Relaxed structures: SrInSn

In SrInSn, a fraction x of the In atoms was replaced by Al. Every composition used one cell of 12 atoms with 4 of these sites, and the atoms and the lattice relaxed.

Sr4AlIn3Sn4 (P3m1), relaxed in PBEsol (VASP):
{"group": "P3m1", "cell": {"a": 4.754, "c": 18.213}, "sites": [["Al", "1a", 0, 0, 0.8456], ["In", "1a", 0, 0, 0.6631], ["In", "1c", "2/3", "1/3", 0.1549], ["In", "1c", "2/3", "1/3", 0.3426], ["Sn", "1a", 0, 0, 0.1061], ["Sn", "1a", 0, 0, 0.3917], ["Sn", "1c", "2/3", "1/3", 0.6125], ["Sn", "1c", "2/3", "1/3", 0.8827], ["Sr", "1b", "1/3", "2/3", 0.2487], ["Sr", "1b", "1/3", "2/3", 0.5032], ["Sr", "1b", "1/3", "2/3", 0.7536], ["Sr", "1b", "1/3", "2/3", 0.9954]]}

Sr2AlInSn2 (P63mc), relaxed in PBEsol (VASP):
{"group": "P6_3mc", "cell": {"a": 4.705, "c": 18.176}, "sites": [["Al", "2b", "1/3", "2/3", 0.3455], ["In", "2b", "1/3", "2/3", 0.1603], ["Sn", "2b", "1/3", "2/3", 0.6097], ["Sn", "2b", "1/3", "2/3", 0.8834], ["Sr", "2a", 0, 0, 0.2525], ["Sr", "2a", 0, 0, 0.4986]]}

Sr4Al3InSn4 (P3m1), relaxed in PBEsol (VASP):
{"group": "P3m1", "cell": {"a": 4.653, "c": 18.152}, "sites": [["Al", "1a", 0, 0, 0.8486], ["Al", "1c", "2/3", "1/3", 0.1581], ["Al", "1c", "2/3", "1/3", 0.3388], ["In", "1a", 0, 0, 0.6602], ["Sn", "1a", 0, 0, 0.1177], ["Sn", "1a", 0, 0, 0.3802], ["Sn", "1c", "2/3", "1/3", 0.609], ["Sn", "1c", "2/3", "1/3", 0.8863], ["Sr", "1b", "1/3", "2/3", 0.0029], ["Sr", "1b", "1/3", "2/3", 0.2487], ["Sr", "1b", "1/3", "2/3", 0.4958], ["Sr", "1b", "1/3", "2/3", 0.7539]]}

SrAlSn (P63/mmc), relaxed in PBEsol (VASP):
{"group": "P6_3/mmc", "cell": {"a": 4.602, "c": 18.114}, "sites": [["Al", "4f", "1/3", "2/3", 0.1576], ["Sn", "4f", "1/3", "2/3", 0.617], ["Sr", "2a", 0, 0, 0], ["Sr", "2b", 0, 0, 0.25]]}
